Relaxed structures: NaMo3Se3

In NaMo3Se3, one Na atom in 4 was replaced by Li or Ca. All runs used one cell of 28 atoms, in which the atoms and the lattice relaxed.

NaMo3Se3 (P63/m), relaxed in r2SCAN (VASP):
{"group": "P6_3/m", "cell": {"a": 8.779, "c": 4.487}, "sites": [["Mo", "6h", 0.0451, 0.1916, 0.75], ["Na", "2d", "1/3", "2/3", 0.75], ["Se", "6h", 0.0895, 0.3825, 0.25]]}

NaMo3Se3 (P63/m), relaxed in PBEsol (VASP):
{"group": "P6_3/m", "cell": {"a": 8.618, "c": 4.466}, "sites": [["Mo", "6h", 0.0434, 0.1946, 0.25], ["Na", "2c", "1/3", "2/3", 0.25], ["Se", "6h", 0.0846, 0.3837, 0.75]]}

Li substituting for Na in NaMo3Se3 (P63/m), 1 in 4, relaxed in r2SCAN (VASP):
28
Lattice="8.7427 -0.0283 0 -4.3959 7.6492 0 0 0 8.9668" pbc="T T T"
Se 2.969 0.709 1.116
Mo 0.424 1.436 1.116
Se 6.65 2.127 1.116
Se 3.501 4.668 1.116
Li -0.18 6.037 1.116
Mo -3.341 6.508 1.116
Mo 2.877 7.22 1.116
Se -2.29 5.4 3.344
Se 1.392 6.856 3.339
Mo 1.481 0.321 3.362
Mo 7.691 1.033 3.355
Na 4.376 2.553 3.36
Se 0.855 2.87 3.365
Mo 3.923 6.117 3.356
Se 2.959 0.664 5.599
Mo 0.433 1.42 5.599
Se 6.651 2.137 5.599
Se 3.487 4.662 5.599
Na -0.02 4.978 5.599
Mo -3.341 6.504 5.599
Mo 2.867 7.22 5.599
Mo 1.481 0.321 7.836
Mo 7.691 1.033 7.843
Na 4.376 2.553 7.839
Se 0.855 2.87 7.834
Mo 3.923 6.117 7.842
Se -2.29 5.4 7.855
Se 1.392 6.856 7.859

Li substituting for Na in NaMo3Se3 (P63/m), 1 in 4, relaxed in PBEsol (VASP):
28
Lattice="8.5604 -0.0142 0 -4.2925 7.4687 0 0 0 8.9276" pbc="T T T"
Se 2.943 0.654 1.111
Mo 0.447 1.437 1.111
Se 6.528 2.164 1.111
Se 3.374 4.558 1.111
Li -0.181 5.705 1.111
Mo -3.254 6.321 1.111
Mo 2.787 7.084 1.111
Mo 1.488 0.31 3.346
Mo 7.524 1.072 3.34
Na 4.282 2.481 3.349
Se 0.888 2.84 3.343
Se -2.24 5.223 3.326
Mo 3.825 5.964 3.341
Se 1.337 6.751 3.33
Se 2.94 0.621 5.575
Mo 0.455 1.424 5.575
Se 6.529 2.166 5.575
Se 3.378 4.55 5.575
Na -0.001 4.9 5.575
Mo -3.249 6.317 5.575
Mo 2.785 7.082 5.575
Mo 1.488 0.31 7.803
Mo 7.524 1.072 7.809
Na 4.282 2.481 7.801
Se 0.888 2.84 7.807
Se -2.24 5.223 7.823
Mo 3.825 5.964 7.808
Se 1.337 6.751 7.82

Ca substituting for Na in NaMo3Se3 (P63/m), 1 in 4, relaxed in r2SCAN (VASP):
{"group": "P-6", "cell": {"a": 8.708, "c": 8.964}, "sites": [["Ca", "1a", 0, 0, 0], ["Mo", "3j", 0.4748, 0.2911, 0], ["Mo", "3k", 0.4737, 0.2886, 0.5], ["Mo", "6l", 0.5176, 0.1404, 0.2498], ["Na", "1b", 0, 0, 0.5], ["Na", "2h", "1/3", "2/3", 0.2533], ["Se", "3j", 0.0519, 0.4147, 0], ["Se", "3k", 0.0518, 0.4218, 0.5], ["Se", "6l", 0.2792, 0.244, 0.248]]}

Ca substituting for Na in NaMo3Se3 (P63/m), 1 in 4, relaxed in PBEsol (VASP):
{"group": "P-6", "cell": {"a": 8.522, "c": 8.926}, "sites": [["Ca", "1a", 0, 0, 0], ["Mo", "3j", 0.4711, 0.2925, 0], ["Mo", "3k", 0.47, 0.2902, 0.5], ["Mo", "6l", 0.5127, 0.1368, 0.2499], ["Na", "1b", 0, 0, 0.5], ["Na", "2h", "1/3", "2/3", 0.2523], ["Se", "3j", 0.0542, 0.4102, 0], ["Se", "3k", 0.0542, 0.4167, 0.5], ["Se", "6l", 0.2771, 0.2487, 0.2485]]}
